Relaxed structures: YSc2S3

One point defect at a time was put into YSc2S3: Y vacancy; H interstitial. The perfect cell has 24 atoms. Its lattice was held, and the atoms relaxed.

A neutral Y vacancy in YSc2S3 (P-3m1), 24-atom cell, relaxed in r2SCAN:
{"group": "P-3m1", "cell": {"a": 7.515, "c": 9.225}, "sites": [["S", "1b", 0, 0, 0.5], ["S", "2d", "1/3", "2/3", 0.18], ["S", "3f", 0, 0.5, 0.5], ["S", "6i", 0.1663, 0.3326, 0.8198], ["Sc", "2d", "1/3", "2/3", 0.656], ["Sc", "6i", 0.1671, 0.3341, 0.3385], ["Y", "3e", 0, 0.5, 0]]}

A neutral Y vacancy in YSc2S3 (P-3m1), 24-atom cell, relaxed in PBEsol:
{"group": "P-3m1", "cell": {"a": 7.423, "c": 9.116}, "sites": [["S", "1b", 0, 0, 0.5], ["S", "2d", "1/3", "2/3", 0.1805], ["S", "3f", 0, 0.5, 0.5], ["S", "6i", 0.1649, 0.3298, 0.8206], ["Sc", "2d", "1/3", "2/3", 0.6574], ["Sc", "6i", 0.1673, 0.3346, 0.339], ["Y", "3e", 0, 0.5, 0]]}

A neutral H interstitial in YSc2S3 (P-3m1), 24-atom cell, relaxed in r2SCAN:
{"group": "P3m1", "cell": {"a": 7.515, "c": 9.225}, "sites": [["H", "1a", 0, 0, 0.0614], ["S", "1a", 0, 0, 0.7952], ["S", "1b", "1/3", "2/3", 0.5016], ["S", "1c", "2/3", "1/3", 0.1779], ["S", "3d", 0.1723, 0.3446, 0.1885], ["S", "3d", 0.3333, 0.1667, 0.5004], ["S", "3d", 0.502, 0.0041, 0.8227], ["Sc", "1a", 0, 0, 0.3376], ["Sc", "1c", "2/3", "1/3", 0.6598], ["Sc", "3d", 0.0056, 0.5028, 0.3483], ["Sc", "3d", 0.1718, 0.3436, 0.6569], ["Y", "1b", "1/3", "2/3", 0.9999], ["Y", "3d", 0.3126, 0.1563, 0.0018]]}

A neutral H interstitial in YSc2S3 (P-3m1), 24-atom cell, relaxed in PBEsol:
{"group": "P3m1", "cell": {"a": 7.423, "c": 9.116}, "sites": [["H", "1a", 0, 0, 0.07], ["S", "1a", 0, 0, 0.7991], ["S", "1b", "1/3", "2/3", 0.5012], ["S", "1c", "2/3", "1/3", 0.1791], ["S", "3d", 0.1731, 0.3462, 0.188], ["S", "3d", 0.3312, 0.1656, 0.5], ["S", "3d", 0.5022, 0.0045, 0.8214], ["Sc", "1a", 0, 0, 0.3328], ["Sc", "1c", "2/3", "1/3", 0.6582], ["Sc", "3d", 0.0032, 0.5016, 0.3476], ["Sc", "3d", 0.1709, 0.3418, 0.6576], ["Y", "1b", "1/3", "2/3", 0.9986], ["Y", "3d", 0.3152, 0.1576, 0.0022]]}
